Relaxed structures: La2ScAg

One point defect at a time was put into La2ScAg: Ag-on-Sc antisite; Ag vacancy; Sc-on-Ag antisite. The perfect cell has 32 atoms. Its lattice was held, and the atoms relaxed.

La2ScAg (P4mm), relaxed in r2SCAN:
{"group": "P4mm", "cell": {"a": 3.591, "c": 8.906}, "sites": [["Ag", "1b", 0.5, 0.5, 0.2493], ["La", "1a", 0, 0, 0.0035], ["La", "1b", 0.5, 0.5, 0.6859], ["Sc", "1a", 0, 0, 0.4065]]}

A neutral Ag-on-Sc antisite in La2ScAg (P4mm), 32-atom cell, relaxed in r2SCAN:
{"group": "I4mm", "cell": {"a": 10.158, "c": 17.811}, "sites": [["Ag", "2a", 0, 0, 0.28], ["Ag", "8d", 0, 0.2393, 0.878], ["Ag", "8d", 0, 0.241, 0.371], ["La", "2a", 0, 0, 0.011], ["La", "2a", 0, 0, 0.4827], ["La", "4b", 0, 0.5, 0.4928], ["La", "8c", 0.2499, 0.2499, 0.4997], ["La", "8d", 0, 0.2573, 0.1601], ["La", "8d", 0, 0.2644, 0.6593], ["Sc", "2a", 0, 0, 0.7938], ["Sc", "4b", 0, 0.5, 0.3009], ["Sc", "8c", 0.246, 0.246, 0.7979]]}

A neutral Ag-on-Sc antisite in La2ScAg (P4mm), 32-atom cell, relaxed in PBEsol:
{"group": "I4mm", "cell": {"a": 10.047, "c": 16.931}, "sites": [["Ag", "2a", 0, 0, 0.2794], ["Ag", "8d", 0, 0.2395, 0.3738], ["Ag", "8d", 0, 0.2416, 0.8783], ["La", "2a", 0, 0, 0.0075], ["La", "2a", 0, 0, 0.4959], ["La", "4b", 0, 0.5, 0.498], ["La", "8c", 0.2493, 0.2493, 0.0027], ["La", "8d", 0, 0.2547, 0.657], ["La", "8d", 0, 0.2568, 0.1573], ["Sc", "2a", 0, 0, 0.7891], ["Sc", "4b", 0, 0.5, 0.2978], ["Sc", "8c", 0.2474, 0.2474, 0.795]]}

A neutral Ag vacancy in La2ScAg (P4mm), 32-atom cell, relaxed in r2SCAN:
{"group": "I4mm", "cell": {"a": 10.158, "c": 17.811}, "sites": [["Ag", "2a", 0, 0, 0.8789], ["Ag", "4b", 0, 0.5, 0.3731], ["Ag", "8c", 0.2498, 0.2498, 0.8756], ["La", "2a", 0, 0, 0.1496], ["La", "2a", 0, 0, 0.6547], ["La", "4b", 0, 0.5, 0.1601], ["La", "8c", 0.248, 0.248, 0.1582], ["La", "8d", 0, 0.2472, 0.4955], ["La", "8d", 0, 0.2552, 0.9986], ["Sc", "8d", 0, 0.2438, 0.2977], ["Sc", "8d", 0, 0.2493, 0.7976]]}

A neutral Ag vacancy in La2ScAg (P4mm), 32-atom cell, relaxed in PBEsol:
{"group": "I4mm", "cell": {"a": 10.047, "c": 16.931}, "sites": [["Ag", "2a", 0, 0, 0.8789], ["Ag", "4b", 0, 0.5, 0.3754], ["Ag", "8c", 0.249, 0.249, 0.8771], ["La", "2a", 0, 0, 0.1496], ["La", "2a", 0, 0, 0.655], ["La", "4b", 0, 0.5, 0.1575], ["La", "8c", 0.2494, 0.2494, 0.156], ["La", "8d", 0, 0.2464, 0.5], ["La", "8d", 0, 0.2525, 0.0019], ["Sc", "8d", 0, 0.2437, 0.2947], ["Sc", "8d", 0, 0.2494, 0.7935]]}

A neutral Sc-on-Ag antisite in La2ScAg (P4mm), 32-atom cell, relaxed in r2SCAN:
{"group": "I4mm", "cell": {"a": 10.158, "c": 17.811}, "sites": [["Ag", "2a", 0, 0, 0.8759], ["Ag", "4b", 0, 0.5, 0.3782], ["Ag", "8c", 0.2383, 0.2383, 0.3755], ["La", "2a", 0, 0, 0.1609], ["La", "2a", 0, 0, 0.6496], ["La", "4b", 0, 0.5, 0.1584], ["La", "8c", 0.2497, 0.2497, 0.1586], ["La", "8d", 0, 0.2496, 0.9946], ["La", "8d", 0, 0.2581, 0.5037], ["Sc", "2a", 0, 0, 0.3754], ["Sc", "8d", 0, 0.2476, 0.7964], ["Sc", "8d", 0, 0.2669, 0.2924]]}

A neutral Sc-on-Ag antisite in La2ScAg (P4mm), 32-atom cell, relaxed in PBEsol:
{"group": "I4mm", "cell": {"a": 10.047, "c": 16.931}, "sites": [["Ag", "2a", 0, 0, 0.8773], ["Ag", "4b", 0, 0.5, 0.3821], ["Ag", "8c", 0.24, 0.24, 0.377], ["La", "2a", 0, 0, 0.1592], ["La", "2a", 0, 0, 0.6553], ["La", "4b", 0, 0.5, 0.1534], ["La", "8c", 0.2472, 0.2472, 0.6547], ["La", "8d", 0, 0.2471, 0.0015], ["La", "8d", 0, 0.2525, 0.506], ["Sc", "2a", 0, 0, 0.3699], ["Sc", "8d", 0, 0.2491, 0.7935], ["Sc", "8d", 0, 0.2678, 0.289]]}
